Relaxed structures: RbHgF2Br

Films of RbHgF2Br with (110) faces were cut to different thicknesses. Each has the bulk's composition, and bare surfaces. Indices refer to the conventional cell of the ordered crystal (P21/m). The in-plane lattice was held at the bulk's, and all atoms relaxed.

The (110) surface of RbHgF2Br (P21/m), 3.9 Å film, relaxed in r2SCAN:
10
Lattice="8.2236 -0.0717 0 -0.6924 8.126 0 0 0 15.2316" pbc="T T F"
F -0.006 5.877 6.541
Br 1.421 1.862 6.588
F 4.805 5.672 6.655
Rb 2.504 6.92 7.046
Hg 6.591 6.749 7.48
Hg 0.299 3.728 7.752
Rb 4.385 3.557 8.185
Br 6.162 0.489 8.643
F 2.085 4.805 8.577
F 6.896 4.6 8.69

The (110) surface of RbHgF2Br (P21/m), 3.9 Å film, relaxed in PBEsol:
10
Lattice="8.0771 0.0001 0 -0.6088 8.1737 0 0 0 15.2316" pbc="T T F"
Br 1.447 1.928 6.534
F 4.725 5.771 6.622
F 0.049 5.929 6.55
Rb 2.487 7.014 7.194
Hg 6.488 6.835 7.496
Hg 0.372 3.772 7.736
Rb 4.373 3.593 8.037
F 2.135 4.836 8.609
Br 6.022 0.505 8.697
F 6.81 4.678 8.681

The (110) surface of RbHgF2Br (P21/m), 7.8 Å film, relaxed in r2SCAN:
20
Lattice="8.2236 -0.0717 0 -0.6924 8.126 0 0 0 19.1332" pbc="T T F"
Br 1.265 1.809 6.617
F 4.882 5.821 6.674
F 0.06 5.831 6.828
Rb 2.539 6.947 7.174
Rb 4.413 3.415 7.734
Hg 6.644 6.759 7.714
Hg 0.368 3.693 7.992
F 2.248 4.735 8.709
Br 6.152 0.5 8.844
F 6.744 4.536 8.775
Br 0.764 7.126 10.29
F 4.668 2.891 10.424
F 0.171 3.09 10.358
Hg 6.548 3.932 11.142
Hg 0.272 0.866 11.419
Rb 2.503 4.211 11.399
Rb 4.376 0.679 11.959
F 6.855 1.795 12.305
F 2.033 1.804 12.459
Br 5.65 5.816 12.517

The (110) surface of RbHgF2Br (P21/m), 7.8 Å film, relaxed in PBEsol:
20
Lattice="8.0771 0.0001 0 -0.6088 8.1737 0 0 0 19.1332" pbc="T T F"
Br 1.323 1.944 6.561
F 4.79 5.921 6.68
F 0.081 5.883 6.774
Rb 2.495 7.048 7.222
Rb 4.37 3.531 7.734
Hg 6.55 6.882 7.697
Hg 0.397 3.747 7.975
Br 6.057 0.596 8.819
F 6.674 4.673 8.791
F 2.228 4.838 8.751
F 0.186 3.064 10.343
Br 0.802 7.141 10.314
F 4.631 2.898 10.382
Hg 6.463 3.99 11.158
Hg 0.31 0.855 11.436
Rb 2.489 4.206 11.399
Rb 4.364 0.688 11.911
F 6.778 1.853 12.359
F 2.07 1.816 12.453
Br 5.537 5.793 12.572

The (110) surface of RbHgF2Br (P21/m), 11.7 Å film, relaxed in r2SCAN:
30
Lattice="8.2236 -0.0717 0 -0.6924 8.126 0 0 0 23.0348" pbc="T T F"
Br 1.351 1.801 6.7
F 4.913 5.812 6.707
F 0.076 5.764 6.824
Rb 2.545 6.896 7.185
Hg 6.71 6.753 7.698
Rb 4.484 3.425 7.767
Hg 0.347 3.618 8.077
F 2.255 4.696 8.702
Br 6.219 0.524 8.761
F 6.829 4.554 8.881
F 4.778 2.929 10.434
Br 0.682 7.131 10.396
F 0.161 3.004 10.515
Hg 6.622 3.946 11.291
Rb 2.563 4.206 11.331
Rb 4.378 0.567 11.703
Hg 0.318 0.828 11.743
F 6.78 1.77 12.52
F 2.163 1.845 12.601
Br 5.566 5.769 12.639
F 0.112 0.22 14.154
F 4.686 0.078 14.333
Br 0.721 4.249 14.273
Hg 6.593 1.155 14.958
Rb 2.457 1.349 15.267
Hg -0.461 6.146 15.337
Rb 3.703 6.004 15.85
F 6.173 7.136 16.211
Br 5.59 2.973 16.335
F 1.335 7.088 16.328

The (110) surface of RbHgF2Br (P21/m), 11.7 Å film, relaxed in PBEsol:
30
Lattice="8.0771 0.0001 0 -0.6088 8.1737 0 0 0 23.0348" pbc="T T F"
Br 1.277 1.878 6.619
F -0.012 5.773 6.72
F 4.705 5.841 6.659
Rb 2.397 6.957 7.18
Hg 6.494 6.825 7.612
Rb 4.337 3.489 7.762
Hg 0.293 3.641 8.028
Br 5.994 0.556 8.679
F 2.144 4.78 8.715
F 6.67 4.665 8.859
F 4.688 2.948 10.405
Br 0.727 7.217 10.387
F 0.141 2.994 10.465
Hg 6.497 4.019 11.274
Rb 2.501 4.248 11.318
Rb 4.359 0.618 11.717
Hg 0.363 0.848 11.76
F 2.172 1.918 12.63
F 6.719 1.873 12.57
Br 5.523 5.823 12.648
F 0.19 0.201 14.176
F 4.716 0.086 14.32
Br 0.865 4.31 14.356
Hg 6.567 1.225 15.007
Rb 2.522 1.377 15.273
Hg -0.244 6.215 15.423
Rb 3.854 6.083 15.854
F 6.263 7.267 16.315
Br 5.583 2.988 16.415
F 1.546 7.2 16.376

The (110) surface of RbHgF2Br (P21/m), 15.6 Å film, relaxed in r2SCAN:
40
Lattice="8.2236 -0.0717 0 -0.6924 8.126 0 0 0 26.9364" pbc="T T F"
Br 1.358 1.811 6.691
F 4.899 5.813 6.73
F 0.072 5.771 6.823
Rb 2.536 6.901 7.211
Hg 6.707 6.755 7.7
Rb 4.478 3.434 7.802
Hg 0.343 3.612 8.075
F 2.238 4.7 8.726
Br 6.224 0.527 8.765
F 6.839 4.557 8.882
Br 0.7 7.13 10.448
F 4.789 2.931 10.468
F 0.15 2.962 10.512
Hg 6.659 3.938 11.301
Rb 2.541 4.18 11.346
Rb 4.433 0.583 11.732
Hg 0.292 0.773 11.815
F 2.167 1.818 12.592
F 6.844 1.775 12.623
Br 5.596 5.784 12.592
F 0.122 0.147 14.313
F 4.799 0.104 14.345
Br 0.677 4.265 14.344
Hg 6.674 1.149 15.121
Rb 2.533 1.339 15.205
Rb 3.733 5.868 15.59
Hg -0.386 6.11 15.635
F 6.124 7.086 16.424
Br 5.574 2.918 16.488
F 1.485 7.117 16.468
F 7.659 5.419 18.054
Br 0.743 1.395 18.171
F 4.036 5.348 18.211
Hg 5.931 6.436 18.861
Rb 1.796 6.614 19.134
Hg 7.79 3.222 19.236
Rb 3.738 3.147 19.725
F 6.201 4.277 20.113
Br 5.609 0.111 20.245
F 1.375 4.235 20.206

The (110) surface of RbHgF2Br (P21/m), 15.6 Å film, relaxed in PBEsol:
40
Lattice="8.0771 0.0001 0 -0.6088 8.1737 0 0 0 26.9364" pbc="T T F"
Br 1.369 1.923 6.617
F 0.072 5.828 6.729
F 4.779 5.893 6.674
Rb 2.475 7.001 7.226
Hg 6.574 6.872 7.622
Rb 4.403 3.535 7.769
Hg 0.357 3.674 8.018
Br 6.075 0.597 8.702
F 2.199 4.81 8.738
F 6.739 4.697 8.844
F 4.711 2.955 10.402
F 0.144 2.965 10.456
Br 0.754 7.202 10.455
Hg 6.541 4.021 11.262
Rb 2.497 4.212 11.33
Rb 4.379 0.641 11.719
Hg 0.308 0.794 11.807
F 2.145 1.885 12.621
F 6.749 1.88 12.63
Br 5.501 5.834 12.564
F 0.111 0.116 14.306
F 4.714 0.111 14.315
Br 0.75 4.336 14.373
Hg 6.551 1.202 15.129
Rb 2.481 1.355 15.217
Rb 3.754 5.958 15.607
Hg -0.29 6.149 15.674
Br 5.497 2.967 16.482
F 1.539 7.215 16.534
F 6.107 7.205 16.48
F 7.588 5.473 18.093
Br 0.785 1.399 18.234
F 4.051 5.359 18.199
Hg 5.894 6.496 18.919
Rb 1.848 6.634 19.168
Hg 7.754 3.298 19.315
Rb 3.776 3.168 19.71
F 6.179 4.342 20.208
Br 5.491 0.074 20.319
F 1.472 4.277 20.263
